Relaxed structures: RbMo3Se3

Films of RbMo3Se3 with (0001) faces were cut to different thicknesses. Each has the bulk's composition, and bare surfaces. The in-plane lattice was held at the bulk's, and all atoms relaxed.

RbMo3Se3 (P63/m), relaxed in r2SCAN+D3(BJ)-ATM:
{"group": "P6_3/m", "cell": {"a": 9.29, "c": 4.484}, "sites": [["Mo", "6h", 0.0282, 0.1759, 0.25], ["Rb", "2c", "1/3", "2/3", 0.25], ["Se", "6h", 0.0575, 0.3517, 0.75]]}

The (0001) surface of RbMo3Se3 (P63/m), 4.5 Å film, relaxed in r2SCAN:
14
Lattice="9.4243 0 0 -4.7122 8.1617 0 0 0 15.2349" pbc="T T F"
Se 2.937 0 6.465
Se -1.469 2.543 6.465
Se 3.244 5.618 6.465
Mo 7.937 0 6.581
Mo 0.744 1.288 6.581
Mo -3.968 6.874 6.581
Rb 4.712 2.721 7.617
Rb 0 5.441 7.618
Mo 1.487 0 8.653
Mo -0.744 1.288 8.653
Mo 3.969 6.874 8.653
Se 6.487 0 8.77
Se 1.468 2.544 8.77
Se -3.244 5.618 8.77

The (0001) surface of RbMo3Se3 (P63/m), 4.5 Å film, relaxed in PBEsol:
14
Lattice="9.2685 0 0 -4.6342 8.0267 0 0 0 15.2349" pbc="T T F"
Se 2.912 0 6.487
Se -1.456 2.522 6.487
Se 3.178 5.505 6.487
Mo 7.782 0 6.583
Mo 0.743 1.288 6.583
Mo -3.891 6.739 6.583
Rb 4.634 2.676 7.618
Rb 0 5.351 7.617
Mo 1.487 0 8.652
Se 6.356 0 8.748
Mo -0.743 1.288 8.652
Se 1.456 2.522 8.748
Se -3.178 5.505 8.748
Mo 3.891 6.739 8.652

The (0001) surface of RbMo3Se3 (P63/m), 4.5 Å film, relaxed in r2SCAN+D3(BJ)-ATM:
14
Lattice="9.2902 0 0 -4.6451 8.0456 0 0 0 15.2349" pbc="T T F"
Se 2.93 0 6.454
Se -1.465 2.538 6.454
Se 3.18 5.508 6.454
Mo 7.803 0 6.581
Mo 0.744 1.288 6.581
Mo -3.901 6.757 6.581
Rb 4.645 2.682 7.617
Rb 0 5.364 7.617
Mo 1.488 0 8.654
Mo -0.744 1.288 8.654
Mo 3.901 6.757 8.654
Se 6.36 0 8.781
Se 1.465 2.538 8.781
Se -3.18 5.508 8.781

The (0001) surface of RbMo3Se3 (P63/m), 6.7 Å film, relaxed in r2SCAN:
21
Lattice="9.4243 0 0 -4.7122 8.1617 0 0 0 17.4698" pbc="T T F"
Se -1.226 2.71 6.442
Se 2.978 5.745 6.442
Se -1.752 7.868 6.442
Mo 8.018 0.129 6.558
Mo 0.815 1.154 6.558
Rb 4.712 2.721 6.624
Mo 5.304 6.879 6.558
Se 6.428 0.322 8.735
Mo -0.653 1.448 8.735
Se 1.778 2.434 8.735
Rb 0 5.441 8.735
Se 5.931 5.405 8.735
Mo 3.785 6.872 8.735
Mo -3.132 8.003 8.735
Rb 4.712 2.721 10.845
Mo 8.018 0.129 10.912
Mo 0.815 1.154 10.912
Mo 5.304 6.879 10.912
Se -1.226 2.71 11.028
Se 2.978 5.745 11.028
Se -1.752 7.868 11.028

The (0001) surface of RbMo3Se3 (P63/m), 6.7 Å film, relaxed in PBEsol:
21
Lattice="9.2685 0 0 -4.6342 8.0267 0 0 0 17.4698" pbc="T T F"
Se -1.21 2.693 6.472
Se 2.907 5.632 6.472
Se -1.697 7.729 6.472
Mo 7.861 0.133 6.566
Mo 0.819 1.152 6.566
Rb 4.634 2.676 6.628
Mo 5.223 6.741 6.566
Se 6.303 0.321 8.735
Mo -0.651 1.447 8.735
Se 1.761 2.408 8.735
Se 5.839 5.298 8.735
Rb 0 5.351 8.735
Mo 3.707 6.74 8.735
Mo -3.056 7.867 8.735
Rb 4.634 2.676 10.842
Mo 7.861 0.133 10.904
Mo 0.819 1.152 10.904
Mo 5.223 6.741 10.904
Se -1.21 2.693 10.998
Se 2.907 5.632 10.998
Se -1.697 7.729 10.998

The (0001) surface of RbMo3Se3 (P63/m), 6.7 Å film, relaxed in r2SCAN+D3(BJ)-ATM:
21
Lattice="9.2902 0 0 -4.6451 8.0456 0 0 0 17.4698" pbc="T T F"
Se -1.19 2.723 6.445
Se 2.881 5.653 6.445
Se -1.692 7.714 6.445
Mo 7.885 0.146 6.559
Mo 0.829 1.144 6.559
Rb 4.645 2.682 6.603
Mo 5.221 6.756 6.559
Se 6.302 0.356 8.735
Mo -0.635 1.454 8.735
Se 1.803 2.41 8.735
Se 5.831 5.279 8.735
Rb 0 5.364 8.735
Mo 3.704 6.768 8.735
Mo -3.068 7.869 8.735
Mo 7.885 0.146 10.911
Mo 0.829 1.144 10.911
Rb 4.645 2.682 10.866
Mo 5.221 6.756 10.911
Se -1.19 2.723 11.025
Se 2.881 5.653 11.025
Se -1.692 7.714 11.025

The (0001) surface of RbMo3Se3 (P63/m), 8.9 Å film, relaxed in r2SCAN+D3(BJ)-ATM:
28
Lattice="9.2902 0 0 -4.6451 8.0456 0 0 0 19.7047" pbc="T T F"
Mo 7.901 0.121 6.532
Mo 0.799 1.142 6.532
Se -1.2 2.72 6.451
Se 2.89 5.646 6.451
Mo 5.235 6.782 6.532
Se -1.69 7.725 6.451
Rb 4.645 2.682 6.67
Rb 0 5.364 8.402
Mo -0.585 1.446 8.745
Mo 3.685 6.816 8.745
Mo -3.101 7.829 8.745
Se 6.287 0.418 8.755
Se 1.863 2.392 8.755
Se 5.785 5.236 8.755
Se -1.14 2.809 10.95
Se 2.782 5.654 10.95
Se -1.642 7.628 10.95
Mo 7.746 0.217 10.96
Mo 0.96 1.229 10.96
Mo 5.23 6.6 10.96
Rb 4.645 2.682 11.303
Rb 0 5.364 13.034
Mo -0.59 1.263 13.173
Mo 3.846 6.903 13.173
Mo -3.256 7.925 13.173
Se 6.335 0.32 13.253
Se 1.755 2.399 13.253
Se 5.845 5.326 13.253

The (0001) surface of RbMo3Se3 (P63/m), 11.2 Å film, relaxed in r2SCAN:
35
Lattice="9.4243 0 0 -4.7122 8.1617 0 0 0 21.9396" pbc="T T F"
Se -1.189 2.72 6.426
Se 2.951 5.772 6.426
Se -1.762 7.831 6.426
Mo 8.012 0.153 6.554
Mo 0.839 1.147 6.554
Rb 4.712 2.721 6.645
Mo 5.286 6.862 6.554
Rb 0 5.441 8.421
Se 6.419 0.375 8.741
Mo -0.616 1.432 8.706
Se 1.827 2.416 8.741
Se 5.891 5.371 8.741
Mo 3.78 6.913 8.706
Mo -3.165 7.979 8.706
Mo 7.92 0.185 10.97
Mo 0.912 1.21 10.97
Rb 4.712 2.721 10.97
Se -1.165 2.815 10.97
Se 2.857 5.746 10.97
Mo 5.304 6.767 10.97
Se -1.692 7.763 10.97
Se 6.419 0.375 13.198
Mo -0.616 1.432 13.234
Se 1.827 2.416 13.198
Se 5.891 5.371 13.198
Mo 3.78 6.913 13.234
Mo -3.165 7.979 13.234
Rb 0 5.441 13.519
Rb 4.712 2.721 15.295
Mo 8.012 0.153 15.386
Mo 0.839 1.147 15.386
Mo 5.286 6.862 15.386
Se -1.189 2.72 15.514
Se 2.951 5.772 15.514
Se -1.762 7.831 15.514

The (0001) surface of RbMo3Se3 (P63/m), 11.2 Å film, relaxed in PBEsol:
35
Lattice="9.2685 0 0 -4.6342 8.0267 0 0 0 21.9396" pbc="T T F"
Se -1.182 2.698 6.468
Se 2.889 5.654 6.468
Se -1.707 7.701 6.468
Mo 7.855 0.151 6.577
Mo 0.838 1.148 6.577
Mo 5.21 6.727 6.577
Rb 4.634 2.676 6.66
Rb 0 5.351 8.431
Mo -0.617 1.433 8.723
Mo 3.702 6.776 8.723
Mo -3.085 7.845 8.723
Se 6.294 0.366 8.753
Se 1.804 2.393 8.753
Se 5.804 5.268 8.753
Mo 7.758 0.186 10.97
Mo 0.916 1.215 10.97
Rb 4.634 2.676 10.97
Se -1.155 2.786 10.97
Se 2.799 5.633 10.97
Mo 5.229 6.626 10.97
Se -1.644 7.635 10.97
Se 6.294 0.366 13.186
Mo -0.617 1.433 13.217
Se 1.804 2.393 13.186
Se 5.804 5.268 13.186
Mo 3.702 6.776 13.217
Mo -3.085 7.845 13.217
Rb 0 5.351 13.508
Rb 4.634 2.676 15.28
Mo 7.855 0.151 15.363
Mo 0.838 1.148 15.363
Mo 5.21 6.727 15.363
Se -1.182 2.698 15.471
Se 2.889 5.654 15.471
Se -1.707 7.701 15.471

The (0001) surface of RbMo3Se3 (P63/m), 11.2 Å film, relaxed in r2SCAN+D3(BJ)-ATM:
35
Lattice="9.2902 0 0 -4.6451 8.0456 0 0 0 21.9396" pbc="T T F"
Se -1.162 2.729 6.436
Se 2.863 5.675 6.436
Se -1.701 7.688 6.436
Mo 7.879 0.164 6.562
Mo 0.847 1.14 6.562
Rb 4.645 2.682 6.623
Mo 5.209 6.742 6.562
Rb 0 5.364 8.493
Mo -0.602 1.437 8.713
Mo 3.702 6.806 8.713
Mo -3.1 7.849 8.713
Se 6.291 0.401 8.751
Se 1.846 2.397 8.751
Se 5.798 5.248 8.751
Mo 7.786 0.199 10.97
Mo 0.924 1.203 10.97
Rb 4.645 2.682 10.97
Se -1.138 2.826 10.97
Se 2.767 5.647 10.97
Mo 5.224 6.644 10.97
Se -1.629 7.618 10.97
Se 6.291 0.401 13.189
Mo -0.602 1.437 13.226
Se 1.846 2.397 13.189
Se 5.798 5.248 13.189
Mo 3.702 6.806 13.226
Mo -3.1 7.849 13.226
Rb 0 5.364 13.446
Rb 4.645 2.682 15.317
Mo 7.879 0.164 15.377
Mo 0.847 1.14 15.377
Mo 5.209 6.742 15.377
Se -1.162 2.729 15.503
Se 2.863 5.675 15.503
Se -1.701 7.688 15.503
